Relaxed structures: HfSiTe

In a sheet of strained HfSiTe, one Te atom in 8 was replaced by Se, Br or I. All runs used one cell of 24 atoms, in which the atoms relaxed at a fixed lattice.

A sheet of HfSiTe, under +0.5% of biaxial strain in its plane, relaxed in PBEsol (VASP):
24
Lattice="7.2713 0 0 0 7.2713 0 0 0 20.057" pbc="T T F"
Te 1.818 0 6.581
Te 5.454 0 6.581
Te 1.818 3.636 6.581
Te 5.454 3.636 6.581
Hf 0 1.818 7.941
Hf 3.636 1.818 7.941
Hf 0 5.454 7.941
Hf 3.636 5.454 7.941
Si 0 0 10.029
Si 3.636 0 10.029
Si 1.818 1.818 10.029
Si 5.454 1.818 10.029
Si 0 3.636 10.029
Si 3.636 3.636 10.029
Si 1.818 5.454 10.029
Si 5.454 5.454 10.029
Hf 1.818 0 12.116
Hf 5.454 0 12.116
Hf 1.818 3.636 12.116
Hf 5.454 3.636 12.116
Te 0 1.818 13.476
Te 3.636 1.818 13.476
Te 0 5.454 13.476
Te 3.636 5.454 13.476

A sheet of HfSiTe, under +0.5% of biaxial strain in its plane, relaxed in r2SCAN+rVV10 (VASP):
24
Lattice="7.2713 0 0 0 7.2713 0 0 0 20.057" pbc="T T F"
Te 1.818 0 6.537
Te 5.454 0 6.537
Te 1.818 3.636 6.537
Te 5.454 3.636 6.537
Hf 0 1.818 7.934
Hf 3.636 1.818 7.934
Hf 0 5.454 7.934
Hf 3.636 5.454 7.934
Si 0 0 10.029
Si 3.636 0 10.029
Si 1.818 1.818 10.029
Si 5.454 1.818 10.029
Si 0 3.636 10.029
Si 3.636 3.636 10.029
Si 1.818 5.454 10.029
Si 5.454 5.454 10.029
Hf 1.818 0 12.123
Hf 5.454 0 12.123
Hf 1.818 3.636 12.123
Hf 5.454 3.636 12.123
Te 0 1.818 13.52
Te 3.636 1.818 13.52
Te 0 5.454 13.52
Te 3.636 5.454 13.52

Se substituting for Te in a sheet of HfSiTe, under +0.5% of biaxial strain in its plane, 1 in 8, relaxed in PBEsol (VASP):
24
Lattice="7.2713 0 0 0 7.2713 0 0 0 20.057" pbc="T T F"
Te 5.454 0 6.551
Te 1.818 3.636 6.551
Te 5.454 3.636 6.597
Se 1.818 0 6.864
Hf 0.029 1.789 7.927
Hf 3.607 1.789 7.927
Hf 0.029 5.482 7.927
Hf 3.607 5.482 7.927
Si -0.001 0 10.031
Si 3.636 0 10.031
Si 1.818 1.818 10.031
Si 5.454 1.818 10.004
Si 0 3.636 10.004
Si 3.636 3.636 10.004
Si 1.818 5.453 10.031
Si 5.454 5.453 10.004
Hf 1.818 0 12.112
Hf 5.454 0 12.103
Hf 1.818 3.636 12.103
Hf 5.454 3.636 12.093
Te 3.638 1.821 13.466
Te 7.269 1.821 13.466
Te 3.638 5.451 13.466
Te 7.269 5.451 13.466

Br substituting for Te in a sheet of HfSiTe, under +0.5% of biaxial strain in its plane, 1 in 8, relaxed in PBEsol (VASP):
24
Lattice="7.2713 0 0 0 7.2713 0 0 0 20.057" pbc="T T F"
Te 5.454 0 6.547
Te 1.818 3.636 6.547
Te 5.454 3.636 6.579
Br 1.818 0 6.738
Hf 3.646 1.828 7.961
Hf 7.261 1.828 7.961
Hf 3.646 5.443 7.961
Hf 7.261 5.443 7.961
Si 0.003 0 10.023
Si 3.632 0 10.023
Si 1.818 1.814 10.023
Si 5.454 1.823 10.019
Si 3.64 3.636 10.019
Si 7.267 3.636 10.019
Si 5.454 5.449 10.019
Si 1.818 5.457 10.023
Hf 1.818 0 12.106
Hf 5.454 0 12.098
Hf 1.818 3.636 12.098
Hf 5.454 3.636 12.107
Te 0 1.818 13.463
Te 3.636 1.818 13.463
Te 0 5.453 13.463
Te 3.636 5.453 13.463

I substituting for Te in a sheet of HfSiTe, under +0.5% of biaxial strain in its plane, 1 in 8, relaxed in PBEsol (VASP):
24
Lattice="7.2713 0 0 0 7.2713 0 0 0 20.057" pbc="T T F"
I 1.818 0 6.512
Te 5.454 0 6.57
Te 1.818 3.636 6.57
Te 5.454 3.636 6.566
Hf 3.661 1.843 7.97
Hf 7.246 1.843 7.97
Hf 3.661 5.428 7.97
Hf 7.246 5.428 7.97
Si 0.004 0 10.025
Si 3.632 0 10.025
Si 1.818 1.814 10.025
Si 5.454 1.822 10.037
Si 3.64 3.636 10.037
Si 7.267 3.636 10.037
Si 5.454 5.449 10.037
Si 1.818 5.457 10.025
Hf 1.818 0 12.11
Hf 5.454 0 12.11
Hf 1.818 3.636 12.11
Hf 5.454 3.636 12.122
Te 0.001 1.816 13.472
Te 3.634 1.816 13.472
Te 0.001 5.455 13.472
Te 3.634 5.455 13.472

I substituting for Te in a sheet of HfSiTe, under +0.5% of biaxial strain in its plane, 1 in 8, relaxed in r2SCAN+rVV10 (VASP):
24
Lattice="7.2713 0 0 0 7.2713 0 0 0 20.057" pbc="T T F"
I 1.818 0 6.449
Te 5.454 0 6.53
Te 1.818 3.636 6.53
Te 5.454 3.636 6.524
Hf 3.664 1.846 7.966
Hf 7.243 1.846 7.966
Hf 3.664 5.425 7.966
Hf 7.243 5.425 7.966
Si 0.004 0 10.023
Si 3.632 0 10.023
Si 1.818 1.814 10.023
Si 5.454 1.823 10.038
Si 3.641 3.636 10.038
Si 7.266 3.636 10.038
Si 5.454 5.449 10.038
Si 1.818 5.458 10.023
Hf 1.818 0 12.117
Hf 5.454 0 12.118
Hf 1.818 3.636 12.118
Hf 5.454 3.636 12.131
Te 0.002 1.816 13.515
Te 3.634 1.816 13.515
Te 0.002 5.455 13.515
Te 3.634 5.455 13.515
